MnFe6Pt (Pmm2)

This crystal was derived from MnFe6Ni (Pmm2; itself made from Fe by substitution) by replacing Ni by Pt.

r2SCAN: meta-GGA DFT (VASP), gave the structure
PBEsol: plane-wave DFT (VASP), relaxed for itself
PET-OMat-S: machine-learned potential, relaxed for itself
BEEF-vdW: plane-wave DFT (VASP), at the r2SCAN geometry

Computing times, on virtual CPUs of a shared AMD EPYC server
Method | k-points | One run
r2SCAN (VASP) | 13×9×5 | not given
r2SCAN (GPAW) | 13×9×5 | 13 min on 8 CPUs
PBEsol (VASP) | 13×9×5 | not given
BEEF-vdW (VASP) | 13×9×5 | not given
PET-OMat-S | n/a | under 1 s on 1 CPU
PBEsol+DMFT (w2dynamics) | 12×8×4 | not given
One run is the wall time to compute the 8-atom cell from scratch, at fixed geometry with those k-points, plus any analysis of its bands, orbitals and charges, which differs between methods. DMFT's k-points and times are for primitive cells, which can have fewer atoms, and one run covers its bands and all the iterations of its loop.

r2SCAN tends to overstate a metal's moments. The formation energy's elemental references include antiferromagnetic fcc Mn. BEEF-vdW is a GGA with nonlocal correlation for dispersion forces, fitted with surface chemistry in mind. The density of states is a broadened average over interpolated bands, and can be 20% or more from the value at the Fermi level itself. The spins were started parallel, and another order may lie lower.

data_MnFe6Pt
_symmetry_space_group_name_H-M 'Pmm2'
_symmetry_Int_Tables_number 25
_cell_length_a 2.926
_cell_length_b 4.2
_cell_length_c 8.225
_cell_angle_alpha 90
_cell_angle_beta 90
_cell_angle_gamma 90
loop_
_atom_site_label
_atom_site_fract_x
_atom_site_fract_y
_atom_site_fract_z
Mn1 0 0.5 0.7607
Fe1 0 0 0.9983
Fe2 0.5 0 0.2454
Fe3 0 0 0.5003
Fe4 0.5 0 0.7523
Fe5 0.5 0.5 0.0085
Fe6 0 0.5 0.2384
Pt1 0.5 0.5 0.4962

At 0 K, PET-OMat-S finds no imaginary vibration in a supercell of 64 atoms.

Property | r2SCAN | PBEsol | PET-OMat-S | BEEF-vdW
Formation energy (eV/atom) | −0.077 | 0.033 | −0.008 | n/a
Spin moment per atom (μB) | 2.57 | 2.11 | n/a | 2.37
Volume per atom (Å³) | 12.63 | 11.71 | 12.24 | n/a
Bulk modulus (GPa) | n/a | n/a | 111 | n/a
Density of states at E_F (states/eV per atom) | 0.62 | 1.00 | n/a | 0.82

It has no band gap in r2SCAN, and the states at the Fermi level are mainly Fe d. Dynamical mean-field theory (PBEsol+DMFT in w2dynamics; U = 6.6 eV and J = 0.82 eV on Fe d; U = 6 eV and J = 0.76 eV on Mn d) describes the paramagnet at 600 K. Such results depend on U and J. The paramagnet is a bad metal, in which d electrons of Mn and Fe scatter too strongly to form quasiparticles, so it has no mass enhancement. It has unscreened d moments of up to 3.3 μB.